Relaxed structures: HfNb2WN2

In HfNb2WN2, one N atom in 8 (next to 4 Hf, 1 Nb and 1 W) was replaced by C or S. All runs used one cell of 24 atoms, in which the atoms and the lattice relaxed.

HfNb2WN2 (P4mm), relaxed in r2SCAN (VASP):
{"group": "P4mm", "cell": {"a": 3.119, "c": 8.224}, "sites": [["Hf", "1b", 0.5, 0.5, 0.6486], ["N", "1a", 0, 0, 0.6155], ["N", "1b", 0.5, 0.5, 0.3786], ["Nb", "1a", 0, 0, 0.8987], ["Nb", "1b", 0.5, 0.5, 0.1175], ["W", "1a", 0, 0, 0.3412]]}

C substituting for N (next to 4 Hf, 1 Nb and 1 W) in HfNb2WN2 (P4mm), 1 in 8, relaxed in r2SCAN (VASP):
{"group": "I4mm", "cell": {"a": 6.319, "c": 16.156}, "sites": [["C", "2a", 0, 0, 0.1821], ["Hf", "8c", 0.2455, 0.2455, 0.6782], ["N", "2a", 0, 0, 0.6921], ["N", "4b", 0, 0.5, 0.192], ["N", "8c", 0.2494, 0.2494, 0.8127], ["Nb", "2a", 0, 0, 0.0529], ["Nb", "2a", 0, 0, 0.5479], ["Nb", "4b", 0, 0.5, 0.0479], ["Nb", "8c", 0.2497, 0.2497, 0.4436], ["W", "2a", 0, 0, 0.3141], ["W", "2a", 0, 0, 0.8302], ["W", "4b", 0, 0.5, 0.3314]]}

C substituting for N (next to 4 Hf, 1 Nb and 1 W) in HfNb2WN2 (P4mm), 1 in 8, relaxed in PBEsol (VASP):
{"group": "I4mm", "cell": {"a": 6.295, "c": 15.923}, "sites": [["C", "2a", 0, 0, 0.1821], ["Hf", "8c", 0.2464, 0.2464, 0.6783], ["N", "2a", 0, 0, 0.6904], ["N", "4b", 0, 0.5, 0.1908], ["N", "8c", 0.2498, 0.2498, 0.8137], ["Nb", "2a", 0, 0, 0.0514], ["Nb", "2a", 0, 0, 0.5476], ["Nb", "4b", 0, 0.5, 0.048], ["Nb", "8c", 0.2494, 0.2494, 0.4453], ["W", "2a", 0, 0, 0.3149], ["W", "2a", 0, 0, 0.8284], ["W", "4b", 0, 0.5, 0.3293]]}

S substituting for N (next to 4 Hf, 1 Nb and 1 W) in HfNb2WN2 (P4mm), 1 in 8, relaxed in r2SCAN (VASP):
{"group": "I4mm", "cell": {"a": 6.4, "c": 16.134}, "sites": [["Hf", "8c", 0.2363, 0.2363, 0.6716], ["N", "2a", 0, 0, 0.6932], ["N", "4b", 0, 0.5, 0.1883], ["N", "8c", 0.2449, 0.2449, 0.8126], ["Nb", "2a", 0, 0, 0.0405], ["Nb", "2a", 0, 0, 0.5463], ["Nb", "4b", 0, 0.5, 0.0482], ["Nb", "8c", 0.2499, 0.2499, 0.4456], ["S", "2a", 0, 0, 0.1947], ["W", "2a", 0, 0, 0.3421], ["W", "2a", 0, 0, 0.8352], ["W", "4b", 0, 0.5, 0.328]]}

S substituting for N (next to 4 Hf, 1 Nb and 1 W) in HfNb2WN2 (P4mm), 1 in 8, relaxed in PBEsol (VASP):
{"group": "I4mm", "cell": {"a": 6.376, "c": 15.917}, "sites": [["Hf", "8c", 0.2363, 0.2363, 0.6728], ["N", "2a", 0, 0, 0.6929], ["N", "4b", 0, 0.5, 0.1871], ["N", "8c", 0.247, 0.247, 0.8134], ["Nb", "2a", 0, 0, 0.0397], ["Nb", "2a", 0, 0, 0.5463], ["Nb", "4b", 0, 0.5, 0.0482], ["Nb", "8c", 0.2499, 0.2499, 0.4465], ["S", "2a", 0, 0, 0.1935], ["W", "2a", 0, 0, 0.3417], ["W", "2a", 0, 0, 0.8336], ["W", "4b", 0, 0.5, 0.3253]]}
